Relaxed structures: GaAlAs2

Films of GaAlAs2 with (11-20) faces were cut to different thicknesses. Each has the bulk's composition, and bare surfaces. The in-plane lattice was held at the bulk's, and all atoms relaxed.

The (11-20) surface of GaAlAs2 (P3m1), 6.0 Å film, relaxed in PBEsol (GPAW):
12
Lattice="6.6008 0 0 0 6.9474 0 0 0 17.0004" pbc="T T F"
As 4.156 1.314 6.27
As 0.85 5.638 6.277
Al 6.44 0.792 6.909
Ga 3.137 6.151 6.89
Ga 3.459 2.199 8.5
As 0.929 2.338 8.5
As 4.238 4.612 8.5
Al 0.161 4.745 8.5
Al 6.44 0.792 10.092
Ga 3.137 6.151 10.111
As 4.156 1.314 10.73
As 0.85 5.638 10.724

The (11-20) surface of GaAlAs2 (P3m1), 10.0 Å film, relaxed in PBEsol (GPAW):
20
Lattice="6.6008 0 0 0 6.9474 0 0 0 21.0008" pbc="T T F"
As 4.123 1.283 6.283
As 0.818 5.669 6.283
Al 6.372 0.764 7.007
Ga 3.076 6.169 6.978
Ga 3.383 2.255 8.429
Al 0.093 4.692 8.422
As 0.893 2.348 8.479
As 4.203 4.603 8.482
Al 0.088 1.182 10.5
As 4.201 1.164 10.5
As 0.88 5.786 10.5
Ga 3.368 5.776 10.5
As 0.893 2.348 12.522
As 4.203 4.603 12.519
Ga 3.383 2.255 12.572
Al 0.093 4.692 12.579
Al 6.372 0.764 13.993
Ga 3.076 6.169 14.023
As 4.123 1.283 14.718
As 0.818 5.669 14.717
